Orthorhombic GdCN2F from first principles

GdCN2F was derived from LaCN2F (Cmcm) by replacing La by Gd.

Method
PBEsol: plane-wave DFT (VASP), gave the structure
HSE06: hybrid DFT (VASP), at the PBEsol geometry
SevenNet-0: machine-learned potential, relaxed for itself

Computing times, on virtual CPUs of a shared Intel Xeon server
Method | k-points | One run
PBEsol (VASP) | 7×7×3 | 6 min on 8 CPUs
MS1 (VASP) | 7×7×3 | 43 min on 4 CPUs
M05-2X (VASP) | 4×4×2 | 17 min on 16 CPUs
HSE06 (VASP) | 4×4×2 | 22 min on 16 CPUs
SevenNet-0 | n/a | under 1 s on 1 CPU
One run is the wall time to compute the 10-atom cell from scratch, at fixed geometry with those k-points, plus any analysis of its bands, orbitals and charges, which differs between methods.

The formation energy's elemental references include diamond-cubic C. PBEsol: Without U the 4f levels lie too near the Fermi level. HSE06: An open 4f shell can settle in one of several states. The spins were started parallel, and another order may lie lower.

Structure
The crystal is orthorhombic (Cmcm). Its primitive cell in extended XYZ format, in Å:
10
Lattice="1.7699 -4.4822 0 1.7699 4.4822 0 0 0 7.4417" pbc="T T T"
C 0 0 0
C 0 0 3.721
N 1.77 -3.32 4.121
N 1.77 3.32 3.321
N 1.77 3.32 0.4
N 1.77 -3.32 7.042
F 1.77 0.92 1.86
F 1.77 -0.92 5.581
Gd 1.77 -2.069 1.86
Gd 1.77 2.069 5.581

Gd has 2 F at 2.32 and 6 N at 2.47 to 2.58 Å.

Properties
Property | Method and value
Band gap (eV) | PBEsol gives 1.95, HSE06 gives 3.86
Formation energy (eV/atom) | PBEsol gives −1.711, SevenNet-0 gives −1.686
Spin moment per atom (μB) | PBEsol gives 1.40, HSE06 gives 1.40
Volume per atom (Å³) | PBEsol gives 11.81, SevenNet-0 gives 12.49
Bulk modulus (GPa) | PBEsol gives 86, SevenNet-0 gives 86

In PBEsol the valence edge is mainly N p; the conduction edge is mainly Gd f. M05-2X typically makes a semiconductor's gap 2.1 eV too wide. The hybrid M05-2X in the program VASP disagrees on the band gap, giving 6.66 eV.

Stability
At 0 K, SevenNet-0 finds no imaginary vibration in a supercell of 80 atoms.